Relaxed structures: V4Ru4Ni5

Films of V4Ru4Ni5 with (100) faces were cut to different thicknesses. Each has the bulk's composition, and bare surfaces. Indices refer to the conventional cell of the ordered crystal (I4/m). The in-plane lattice was held at the bulk's, and all atoms relaxed.

V4Ru4Ni5 (I4/m), relaxed in r2SCAN+rVV10:
{"group": "I4/m", "cell": {"a": 9.184, "c": 3.747}, "sites": [["Ni", "2a", 0, 0, 0], ["Ni", "8h", 0.0487, 0.8192, 0.5], ["Ru", "8h", 0.1003, 0.6236, 0], ["V", "8h", 0.1377, 0.228, 0]]}

The (100) surface of V4Ru4Ni5 (I4/m), 4.6 Å film, relaxed in r2SCAN:
13
Lattice="3.7584 0 0 0 9.2117 0 0 0 17.1612" pbc="T T F"
V 1.879 5.917 6.638
Ni 0 4.041 7.086
V 1.879 2.326 7.493
Ru 1.879 7.98 7.543
Ru 0 0.965 7.692
Ni 0 6.264 7.904
Ni 1.879 4.606 8.581
Ni 0 2.948 9.257
Ru 0 8.247 9.469
Ru 1.879 1.231 9.619
V 1.879 6.886 9.668
Ni 0 5.17 10.075
V 1.879 3.294 10.523

The (100) surface of V4Ru4Ni5 (I4/m), 4.6 Å film, relaxed in PBEsol:
13
Lattice="3.7254 0 0 0 9.1827 0 0 0 17.1612" pbc="T T F"
V 1.863 5.924 6.645
Ni 0 4.067 7.063
V 1.863 2.316 7.467
Ru 1.863 7.97 7.561
Ru 0 0.935 7.675
Ni 0 6.254 7.958
Ni 1.863 4.591 8.581
Ni 0 2.929 9.204
Ru 0 8.247 9.486
Ru 1.863 1.212 9.6
V 1.863 6.867 9.694
Ni 0 5.115 10.098
V 1.863 3.259 10.516

The (100) surface of V4Ru4Ni5 (I4/m), 4.6 Å film, relaxed in r2SCAN+rVV10:
13
Lattice="3.7468 0 0 0 9.1836 0 0 0 17.1612" pbc="T T F"
V 1.873 5.9 6.639
Ni 0 4.034 7.083
V 1.873 2.32 7.486
Ru 1.873 7.963 7.549
Ru 0 0.955 7.685
Ni 0 6.246 7.916
Ni 1.873 4.592 8.581
Ni 0 2.938 9.245
Ru 0 8.229 9.476
Ru 1.873 1.221 9.612
V 1.873 6.863 9.675
Ni 0 5.15 10.078
V 1.873 3.284 10.522

The (100) surface of V4Ru4Ni5 (I4/m), 9.2 Å film, relaxed in r2SCAN+rVV10:
26
Lattice="3.7468 0 0 0 9.1836 0 0 0 21.7525" pbc="T T F"
V 1.873 5.989 6.735
Ni 0 4.133 7.034
V 1.873 2.387 7.342
Ru 0 0.988 7.482
Ru 1.873 7.965 7.725
Ni 0 6.239 8.09
Ni 1.873 4.527 8.564
Ni 0 2.913 9.097
Ru 1.873 1.164 9.503
Ru 0 8.273 9.654
V 1.873 6.678 9.824
Ni 0 5.065 10.257
V 1.873 3.345 10.692
V 0 1.247 11.061
Ni 1.873 8.711 11.495
V 0 7.098 11.929
Ru 1.873 5.503 12.098
Ru 0 3.428 12.25
Ni 1.873 1.679 12.656
Ni 0 0.065 13.188
Ni 1.873 7.536 13.663
Ru 0 5.81 14.028
Ru 1.873 3.604 14.271
V 0 2.205 14.411
Ni 1.873 0.459 14.718
V 0 7.786 15.017

The (100) surface of V4Ru4Ni5 (I4/m), 13.8 Å film, relaxed in r2SCAN:
39
Lattice="3.7584 0 0 0 9.2117 0 0 0 26.3439" pbc="T T F"
V 1.879 6.014 6.729
Ni 0 4.143 7.031
V 1.879 2.389 7.341
Ru 0 0.994 7.483
Ru 1.879 7.998 7.698
Ni 0 6.269 8.064
Ni 1.879 4.536 8.549
Ni 0 2.916 9.097
Ru 1.879 1.175 9.514
Ru 0 8.309 9.652
V 1.879 6.711 9.788
Ni 0 5.067 10.232
V 1.879 3.352 10.699
V 0 1.264 11.076
Ni 1.879 8.744 11.496
V 0 7.114 11.882
Ru 1.879 5.559 12.027
Ru 0 3.468 12.249
Ni 1.879 1.652 12.723
Ni 0 0 13.172
Ni 1.879 7.56 13.621
Ru 0 5.744 14.095
Ru 1.879 3.653 14.317
V 0 2.097 14.462
Ni 1.879 0.467 14.848
V 0 7.948 15.268
V 1.879 5.859 15.645
Ni 0 4.144 16.112
V 1.879 2.501 16.556
Ru 0 0.902 16.692
Ru 1.879 8.036 16.83
Ni 0 6.296 17.247
Ni 1.879 4.676 17.794
Ni 0 2.943 18.28
Ru 1.879 1.214 18.646
Ru 0 8.218 18.861
V 1.879 6.823 19.003
Ni 0 5.068 19.313
V 1.879 3.198 19.615

The (100) surface of V4Ru4Ni5 (I4/m), 13.8 Å film, relaxed in PBEsol:
39
Lattice="3.7254 0 0 0 9.1827 0 0 0 26.3439" pbc="T T F"
V 1.863 5.996 6.743
Ni 0 4.166 7.029
V 1.863 2.379 7.325
Ru 0 0.949 7.502
Ru 1.863 7.987 7.728
Ni 0 6.256 8.128
Ni 1.863 4.526 8.564
Ni 0 2.896 9.068
Ru 1.863 1.166 9.489
Ru 0 8.32 9.658
V 1.863 6.679 9.815
Ni 0 5.017 10.262
V 1.863 3.314 10.688
V 0 1.281 11.094
Ni 1.863 8.753 11.489
V 0 7.106 11.861
Ru 1.863 5.504 12.039
Ru 0 3.465 12.288
Ni 1.863 1.663 12.758
Ni 0 0 13.172
Ni 1.863 7.519 13.586
Ru 0 5.717 14.056
Ru 1.863 3.679 14.305
V 0 2.077 14.483
Ni 1.863 0.429 14.855
V 0 7.902 15.25
V 1.863 5.868 15.656
Ni 0 4.166 16.082
V 1.863 2.504 16.529
Ru 0 0.863 16.686
Ru 1.863 8.016 16.855
Ni 0 6.287 17.276
Ni 1.863 4.657 17.779
Ni 0 2.927 18.216
Ru 1.863 1.196 18.616
Ru 0 8.234 18.842
V 1.863 6.803 19.019
Ni 0 5.017 19.315
V 1.863 3.187 19.601

The (100) surface of V4Ru4Ni5 (I4/m), 13.8 Å film, relaxed in r2SCAN+rVV10:
39
Lattice="3.7468 0 0 0 9.1836 0 0 0 26.3439" pbc="T T F"
V 1.873 5.987 6.737
Ni 0 4.134 7.043
V 1.873 2.382 7.343
Ru 0 0.98 7.495
Ru 1.873 7.976 7.713
Ni 0 6.248 8.088
Ni 1.873 4.522 8.564
Ni 0 2.905 9.102
Ru 1.873 1.169 9.516
Ru 0 8.291 9.659
V 1.873 6.685 9.799
Ni 0 5.046 10.243
V 1.873 3.337 10.701
V 0 1.261 11.085
Ni 1.873 8.722 11.5
V 0 7.097 11.881
Ru 1.873 5.534 12.033
Ru 0 3.46 12.26
Ni 1.873 1.648 12.728
Ni 0 0 13.172
Ni 1.873 7.536 13.616
Ru 0 5.724 14.084
Ru 1.873 3.65 14.31
V 0 2.086 14.463
Ni 1.873 0.462 14.844
V 0 7.923 15.259
V 1.873 5.847 15.643
Ni 0 4.137 16.101
V 1.873 2.498 16.545
Ru 0 0.893 16.685
Ru 1.873 8.015 16.828
Ni 0 6.279 17.242
Ni 1.873 4.661 17.78
Ni 0 2.936 18.256
Ru 1.873 1.207 18.631
Ru 0 8.203 18.849
V 1.873 6.801 19.001
Ni 0 5.05 19.301
V 1.873 3.196 19.607
